Relaxed structures: Ti3TlN

One point defect at a time was put into Ti3TlN: N vacancy; Tl vacancy; C interstitial. The perfect cell has 35 atoms. Its lattice was held, and the atoms relaxed.

Ti3TlN (Pm-3m), relaxed in PBE (Quantum ESPRESSO):
{"group": "Pm-3m", "cell": {"a": 4.209}, "sites": [["N", "1b", 0.5, 0.5, 0.5], ["Ti", "3c", 0, 0.5, 0.5], ["Tl", "1a", 0, 0, 0]]}

A neutral N vacancy in Ti3TlN (Pm-3m), 35-atom cell, spin-polarized, relaxed in PBE (Quantum ESPRESSO):
{"group": "R-3", "cell": {"a": 15.747, "c": 7.29}, "sites": [["N", "18f", 0.0475, 0.2377, 0.1671], ["Ti", "9e", 0, 0.5, 0], ["Ti", "18f", 0.0228, 0.1164, 0.3357], ["Ti", "18f", 0.0238, 0.619, 0.3337], ["Ti", "18f", 0.0715, 0.8577, 0.9999], ["Tl", "3a", 0, 0, 0], ["Tl", "18f", 0.0474, 0.2377, 0.666]]}

A neutral Tl vacancy in Ti3TlN (Pm-3m), 35-atom cell, relaxed in PBE (Quantum ESPRESSO):
{"group": "R-3", "cell": {"a": 15.747, "c": 7.29}, "sites": [["N", "3b", 0, 0, 0.5], ["N", "18f", 0.0473, 0.2362, 0.1654], ["Ti", "9e", 0, 0.5, 0], ["Ti", "18f", 0.0238, 0.118, 0.3314], ["Ti", "18f", 0.0244, 0.6204, 0.3307], ["Ti", "18f", 0.0715, 0.8573, 0.9996], ["Tl", "18f", 0.0478, 0.2373, 0.6681]]}
